Relaxed structures: MgCdZn3O5

One point defect at a time was put into MgCdZn3O5: O vacancy (site 4 of 5); O vacancy (site 5 of 5); Mg interstitial. The perfect cell has 30 atoms. Its lattice was held, and the atoms relaxed.

MgCdZn3O5 (Cm), relaxed in r2SCAN (VASP):
{"group": "Cm", "cell": {"a": 10.926, "b": 3.287, "c": 8.092, "beta": 119.59}, "sites": [["Cd", "2a", 0.3986, 0, 0.5959], ["Mg", "2a", 0.0079, 0, 0.0164], ["O", "2a", 0.0195, 0, 0.7843], ["O", "2a", 0.1025, 0.5, 0.1565], ["O", "2a", 0.1801, 0, 0.5453], ["O", "2a", 0.3075, 0.5, 0.9466], ["O", "2a", 0.3914, 0, 0.3208], ["Zn", "2a", 0.0938, 0.5, 0.3954], ["Zn", "2a", 0.2065, 0, 0.807], ["Zn", "2a", 0.2923, 0.5, 0.1819]]}

A neutral O vacancy (site 4 of 5) in MgCdZn3O5 (Cm), 30-atom cell, relaxed in r2SCAN (VASP):
29
Lattice="5.4628 -4.9309 -0.0089 5.4628 4.9309 -0.0089 -3.9844 0 7.0426" pbc="T T T"
O 7.388 -1.63 0.301
O 1.901 0 0.342
O 7.388 1.63 0.301
Zn 2.484 -1.645 1.324
Zn 2.484 1.645 1.324
Zn 7.864 0 1.383
O 9.832 0 1.526
O 4.428 -1.561 1.571
O 4.428 1.561 1.571
Cd 4.992 -3.266 2.818
Cd 4.992 3.266 2.818
O 1.719 -1.631 3.187
Cd 4.728 0 3.184
O 7.034 0 3.188
O 1.719 1.631 3.187
Zn 2.011 -3.301 4.242
Zn 2.154 0 4.247
Zn 2.011 3.301 4.242
O 3.936 -3.278 4.753
O 3.936 3.278 4.753
Zn 4.45 -1.578 5.651
Zn -0.972 0 5.719
Zn 4.45 1.578 5.651
O 0.954 -3.284 5.943
O 1.032 0 5.885
O 0.954 3.284 5.943
Mg 1.457 -1.627 6.945
Mg 6.908 0 6.926
Mg 1.457 1.627 6.945

A neutral O vacancy (site 4 of 5) in MgCdZn3O5 (Cm), 30-atom cell, relaxed in PBEsol (VASP):
29
Lattice="5.458 -4.9307 -0.0069 5.458 4.9307 -0.0069 -3.9784 0 7.032" pbc="T T T"
O 7.394 -1.631 0.304
O 1.913 0 0.344
O 7.394 1.631 0.304
Zn 2.489 -1.645 1.328
Zn 2.489 1.645 1.328
Zn 7.86 0 1.382
O 9.826 0 1.541
O 4.429 -1.555 1.587
O 4.429 1.555 1.587
Cd 4.987 -3.264 2.818
Cd 4.987 3.264 2.818
O 1.712 -1.633 3.18
Cd 4.724 0 3.195
O 7.019 0 3.181
O 1.712 1.633 3.18
Zn 2.004 -3.302 4.232
Zn 2.143 0 4.233
Zn 2.004 3.302 4.232
O 3.929 -3.277 4.744
O 3.929 3.277 4.744
Zn 4.445 -1.574 5.637
Zn 4.445 1.574 5.637
Zn -0.969 0 5.705
O 0.951 -3.284 5.93
O 1.033 0 5.873
O 0.951 3.284 5.93
Mg 1.461 -1.628 6.938
Mg 6.909 0 6.921
Mg 1.461 1.628 6.938

A neutral O vacancy (site 5 of 5) in MgCdZn3O5 (Cm), 30-atom cell, relaxed in r2SCAN (VASP):
29
Lattice="5.4628 -4.9309 -0.0089 5.4628 4.9309 -0.0089 -3.9844 0 7.0426" pbc="T T T"
O 7.415 -1.681 0.401
O 1.952 0.038 0.41
O 7.408 1.644 0.366
Zn 2.451 -1.636 1.397
Zn 7.914 -0.008 1.388
Zn 2.51 1.644 1.445
O 4.413 -1.589 1.573
O 9.876 -0.054 1.564
Cd 4.837 0.278 2.651
Cd 4.837 3.01 2.651
Cd 4.951 -3.287 2.857
O 1.586 -1.655 3.186
O 7.049 0.011 3.177
O 1.67 1.644 3.242
Zn 2.017 -0.05 4.243
Zn 2.017 3.338 4.243
Zn 1.984 -3.287 4.251
O 3.945 -0.011 4.728
O 3.945 3.298 4.728
O 3.912 -3.287 4.783
Zn 4.472 -1.628 5.717
Zn -0.99 -0.015 5.726
Zn 4.491 1.644 5.686
O 0.992 -3.287 5.981
O 0.997 -0.007 5.982
O 0.997 3.294 5.982
Mg 1.574 1.644 6.82
Mg 1.488 -1.656 6.973
Mg 6.951 0.012 6.964

A neutral O vacancy (site 5 of 5) in MgCdZn3O5 (Cm), 30-atom cell, relaxed in PBEsol (VASP):
29
Lattice="5.458 -4.9307 -0.0069 5.458 4.9307 -0.0069 -3.9784 0 7.032" pbc="T T T"
O 7.424 -1.684 0.407
O 1.966 0.04 0.414
O 7.413 1.644 0.373
Zn 2.454 -1.636 1.399
Zn 7.912 -0.007 1.392
Zn 2.53 1.644 1.448
O 4.413 -1.584 1.588
O 9.871 -0.06 1.581
Cd 4.83 0.278 2.658
Cd 4.83 3.009 2.658
Cd 4.95 -3.287 2.852
O 1.574 -1.657 3.179
O 7.032 0.013 3.172
O 1.666 1.644 3.233
Zn 1.978 -3.287 4.242
Zn 2.008 -0.05 4.229
Zn 2.008 3.338 4.229
O 3.935 -0.011 4.722
O 3.935 3.299 4.722
O 3.906 -3.287 4.769
Zn 4.471 -1.632 5.708
Zn -0.987 -0.012 5.715
Zn 4.489 1.644 5.676
O 0.989 -3.287 5.97
O 0.994 -0.008 5.966
O 0.994 3.295 5.966
Mg 1.575 1.644 6.815
Mg 1.495 -1.654 6.967
Mg 6.953 0.01 6.96

A neutral Mg interstitial in MgCdZn3O5 (Cm), 30-atom cell, relaxed in r2SCAN (VASP):
31
Lattice="5.4628 -4.9309 -0.0089 5.4628 4.9309 -0.0089 -3.9844 0 7.0426" pbc="T T T"
Mg 5.414 1.657 0.076
O 7.302 1.679 0.435
O 7.168 -1.596 0.504
O 1.587 0.096 0.623
O 3.988 -1.214 0.817
O 9.701 -0.072 1.407
Zn 7.767 0.038 1.427
Zn 2.196 -1.584 1.458
Zn 2.355 1.702 1.489
O 4.342 1.65 1.684
Cd 4.635 -2.985 2.193
Cd 4.94 -0.237 2.784
Cd 4.946 3.395 2.907
O 1.681 -1.648 3.334
O 7.132 0.081 3.269
O 1.833 1.724 3.389
Zn 2.306 -0.015 4.182
Zn 2.179 -3.295 4.338
Zn 2.228 3.465 4.276
Mg 0.304 1.679 4.598
O 4.088 0.035 4.884
O 4.037 3.405 4.919
O 3.948 -3.341 5.209
O 1.044 0.241 5.768
Zn 4.472 1.718 5.834
O 0.982 -3.27 5.925
O 0.928 3.172 5.893
Zn 4.335 -1.539 5.976
Zn -1.014 -0.115 6.256
Mg 1.437 -1.521 6.651
Mg 6.786 -0.02 6.84

A neutral Mg interstitial in MgCdZn3O5 (Cm), 30-atom cell, relaxed in PBEsol (VASP):
31
Lattice="5.458 -4.9307 -0.0069 5.458 4.9307 -0.0069 -3.9784 0 7.032" pbc="T T T"
Mg 5.411 1.655 0.096
O 7.311 1.677 0.437
O 7.186 -1.599 0.507
O 1.607 0.089 0.612
O 4.017 -1.196 0.867
O 9.711 -0.054 1.431
Zn 7.776 0.036 1.429
Zn 2.209 -1.59 1.457
Zn 2.361 1.697 1.479
O 4.337 1.669 1.709
Cd 4.628 -2.974 2.208
Cd 4.933 -0.208 2.786
Cd 4.941 3.412 2.913
O 1.667 -1.647 3.325
O 7.111 0.072 3.263
O 1.805 1.717 3.366
Zn 2.298 -0.02 4.168
Zn 2.161 -3.294 4.314
Zn 2.217 3.454 4.261
Mg 0.302 1.668 4.6
O 4.08 0.034 4.868
O 4.025 3.397 4.914
O 3.928 -3.34 5.175
O 1.036 0.233 5.771
Zn 4.469 1.71 5.824
O 0.976 -3.27 5.91
O 0.925 3.167 5.889
Zn 4.332 -1.543 5.954
Zn -1.013 -0.115 6.229
Mg 1.451 -1.528 6.651
Mg 6.787 -0.02 6.832
